SrCaCo4Ge4 (Cmmm)

SrCaCo4Ge4 was modelled from SrMn2Ge2 (I4/mmm) by replacing 50% of the Sr by Ca in an ordered pattern, then replacing Mn by Co.

Structure relaxed by r2SCAN in our DFT code. Also run on that structure: PBEsol+SOC (VASP). Relaxed separately: the hybrid HSE06 (our DFT code) and PBEsol (our DFT code).

Computing times, on virtual CPUs of a shared AMD EPYC server
Method | k-points | One run
r2SCAN (our DFT code) | 6×6×6 | 76 s on 1 CPU
PBEsol (our DFT code) | 6×6×6 | 50 s on 1 CPU
PBEsol+SOC (VASP) | 6×6×6 | not given
OFR2 (VASP) | 6×6×6 | not given
r2SCAN+rVV10 (our DFT code) | 6×6×6 | 52 s on 1 CPU
HSEsol (our DFT code) | 6×6×6 | 63 s on 6 CPUs
HSE06 (our DFT code) | 6×6×6 | 57 s on 8 CPUs
PBEsol+DMFT (w2dynamics) | 8×6×8 | not given
One run is the wall time to compute the 10-atom cell from scratch, at fixed geometry with those k-points, plus any analysis of its bands, orbitals and charges, which differs between methods. DMFT's k-points and times are for primitive cells, which can have fewer atoms, and one run covers its bands and all the iterations of its loop.

The properties listed below are for a state with no moment on Co. HSE06 tends to make a metal's bands too wide and its moments too large, so a GGA is often nearer to measurement. The density of states is a broadened average over interpolated bands, and can be 20% or more from the value at the Fermi level itself.

The crystal is orthorhombic (Cmmm). Its primitive cell in extended XYZ format, in Å:
10
Lattice="3.9694 3.9694 0 3.9726 -3.9726 0 -1.9847 -1.9847 -5.2711" pbc="T T T"
Co 1.973 0.012 -2.636
Co 2 -3.984 -2.636
Co -0.012 -1.973 -2.636
Co 3.984 -2 -2.636
Ge 1.985 1.985 -1.424
Ge 1.986 -1.986 -1.463
Ge 3.971 -0.002 -3.808
Ge 0 0 -3.847
Ca 0 0 0
Sr 3.971 -0.002 0

At 0 K, r2SCAN finds no imaginary vibration at the zone centre.

Property | Method and value
Formation energy (eV/atom) | r2SCAN gives −0.379, HSE06 gives −0.224, PBEsol gives −0.491
Volume per atom (Å³) | r2SCAN gives 16.62, HSE06 gives 16.49, PBEsol gives 16.22
Bulk modulus (GPa) | PBEsol gives 99
Density of states at E_F (states/eV per atom) | r2SCAN gives 0.37, HSE06 gives 0.22, PBEsol gives 0.45, PBEsol+SOC gives 0.48
Shear modulus (GPa) | PBEsol gives 65
Debye temperature from elasticity (K) | PBEsol gives 406
Highest phonon at Γ (cm⁻¹) | r2SCAN gives 300, HSE06 gives 309, PBEsol gives 302

It has no band gap in r2SCAN, and the states at the Fermi level are mainly Co d. It has none in HSEsol or HSE06 either. Dynamical mean-field theory (PBEsol+DMFT in w2dynamics; U = 7.3 eV and J = 0.88 eV on Co d) describes the paramagnet at 600 K. Such results depend on U and J. The paramagnet is a Fermi liquid. It has a mass enhancement of 1.3 and no large unscreened d moment.